Crystal record: Rb3BiAs6Se12 (P-3)

This crystal was built from K3BiAs6Se12 (P-3) by replacing K by Rb.

The geometry is from HSE06 (VASP, 450 eV cutoff) under symmetry constraints. Single-point runs followed with r2SCAN+rVV10 (VASP). Values from r2SCAN (VASP) and the machine-learned potential PET-OMat-S follow a separate relaxation.

Computing times, on virtual CPUs of a shared Intel Xeon server
Method | k-points | One run
HSE06 (VASP) | 2×2×2 | 6.8 min on 16 CPUs
r2SCAN (VASP) | 3×3×3 | 3.8 min on 6 CPUs
r2SCAN+rVV10 (VASP) | 3×3×3 | 15 min on 2 CPUs
MS1 (VASP) | 3×3×3 | 16 min on 2 CPUs
r2SCANh (VASP) | 2×2×2 | 3.8 min on 16 CPUs
PET-OMat-S | n/a | under 1 s on 1 CPU
One run is the wall time to compute the 22-atom cell from scratch, at fixed geometry with those k-points, plus any analysis of its bands, orbitals and charges, which differs between methods. Semilocal runs correct the energies, forces and stresses of HSE06 (VASP) for a coarse k-mesh, and a single run's time leaves them out.

Spin-orbit coupling is left out of the properties listed below, though the crystal holds Bi. The HSE06 k-mesh is coarse, which can put its gap about 0.05 eV off.

The crystal is trigonal, P-3 (No. 147), with a = 9.961 Å, c = 8.365 Å. Its sites are Rb 1a (0, 0, 0), 2d (1/3, 2/3, 0.155); As 6g (0.4543, 0.2912, 0.382); Se 6g (0.2176, 0.2618, 0.295), 6g (0.4778, 0.0981, 0.226); Bi 1b (0, 0, 1/2). Bi has 6 Se at 2.97 Å; As has 3 Se at 2.34 to 2.43 Å.

At 0 K, PET-OMat-S finds no imaginary vibration in a supercell of 44 atoms.

Band gap (eV): HSE06 gives 2.24, r2SCAN gives 1.84, r2SCAN+rVV10 gives 1.82
Formation energy (eV/atom): HSE06 gives −0.499, r2SCAN gives −0.524, PET-OMat-S gives −0.442
Volume per atom (Å³): HSE06 gives 32.67, r2SCAN gives 31.67, PET-OMat-S gives 33.10
Bulk modulus (GPa): PET-OMat-S gives 11
Harmonic-mean electron mass (m_e): HSE06 gives 0.355, r2SCAN gives 0.369, r2SCAN+rVV10 gives 0.371
Harmonic-mean hole mass (m_e): HSE06 gives 2.03, r2SCAN+rVV10 gives 1.94

In HSE06 the gap is indirect; the valence edge is mainly Se p. PBEsol in the program VASP disagrees on the harmonic-mean hole mass, giving 1.19 m_e.